Relaxed structures: FeAuSb4

Films of FeAuSb4 were cut with (001) or (010) faces. Each has the bulk's composition, and bare surfaces. Indices refer to the conventional cell of the ordered crystal (P21/c). The in-plane lattice was held at the bulk's, and all atoms relaxed.

The (001) surface of FeAuSb4 (P21/c), 12.9 Å film, relaxed in PBEsol:
24
Lattice="6.3928 0 0 0 6.4049 0 0 0 24.5889" pbc="T T F"
Sb 1.397 1.482 7.001
Sb 2.67 5.078 7.06
Au 3.737 2.679 7.754
Sb 4.846 0.279 8.261
Sb 6.182 3.656 8.279
Fe 0.804 5.891 8.695
Sb 1.501 1.541 9.98
Sb 2.697 4.642 10.043
Fe 0.522 3.702 10.728
Au 3.876 0.523 10.833
Sb 4.712 2.987 11.358
Sb 6.318 5.969 11.541
Sb 1.233 2.766 13.048
Sb 2.839 6.189 13.23
Au 3.675 3.725 13.756
Fe 0.637 0.5 13.861
Sb 4.854 1.439 14.546
Sb 6.05 4.744 14.609
Fe 0.355 2.689 15.894
Sb 1.369 0.454 16.31
Sb 2.706 3.482 16.327
Au 3.815 5.881 16.835
Sb 4.882 1.876 17.529
Sb 6.154 4.684 17.588

The (001) surface of FeAuSb4 (P21/c), 12.9 Å film, relaxed in r2SCAN:
24
Lattice="6.4535 0 0 0 6.4573 0 0 0 24.5889" pbc="T T F"
Sb 1.443 1.504 6.997
Sb 2.752 5.104 7.07
Au 3.827 2.682 7.657
Sb 4.893 0.282 8.248
Sb 6.265 3.681 8.231
Fe 0.81 5.926 8.68
Sb 1.511 1.55 9.973
Sb 2.709 4.7 10.059
Fe 0.519 3.733 10.715
Au 3.907 0.536 10.831
Sb 4.744 3.024 11.332
Sb 6.372 6.022 11.515
Sb 1.251 2.794 13.074
Sb 2.88 6.253 13.257
Au 3.716 3.765 13.758
Fe 0.651 0.504 13.874
Sb 4.914 1.471 14.53
Sb 6.112 4.779 14.616
Fe 0.36 2.697 15.909
Sb 2.73 3.511 16.341
Sb 1.359 0.452 16.358
Au 3.796 5.91 16.932
Sb 4.871 1.876 17.519
Sb 6.18 4.733 17.592

The (010) surface of FeAuSb4 (P21/c), 12.8 Å film, spin-polarized, relaxed in PBEsol:
24
Lattice="6.449 -0.0001 0 -0.3281 6.3844 0 0 0 24.4494" pbc="T T F"
Sb 3.937 1.402 6.931
Sb 5.147 5.09 6.978
Au 6.218 2.653 7.666
Sb 2.228 3.638 7.812
Sb 1.056 0.358 8.447
Fe 3.113 5.815 8.57
Sb 4.34 1.359 9.947
Sb 5.243 4.81 9.893
Au 2.883 3.687 10.571
Fe 0.089 0.497 10.812
Sb 0.473 2.823 11.344
Sb 1.998 6.173 11.463
Sb 5.222 6.173 12.987
Sb 3.698 2.823 13.105
Fe 3.314 0.497 13.637
Au 6.107 3.687 13.879
Sb 1.115 1.359 14.502
Sb 2.019 4.81 14.556
Fe -0.111 5.815 15.879
Sb 4.28 0.358 16.003
Sb 5.453 3.638 16.637
Au 2.994 2.653 16.783
Sb 0.713 1.402 17.518
Sb 1.922 5.09 17.471
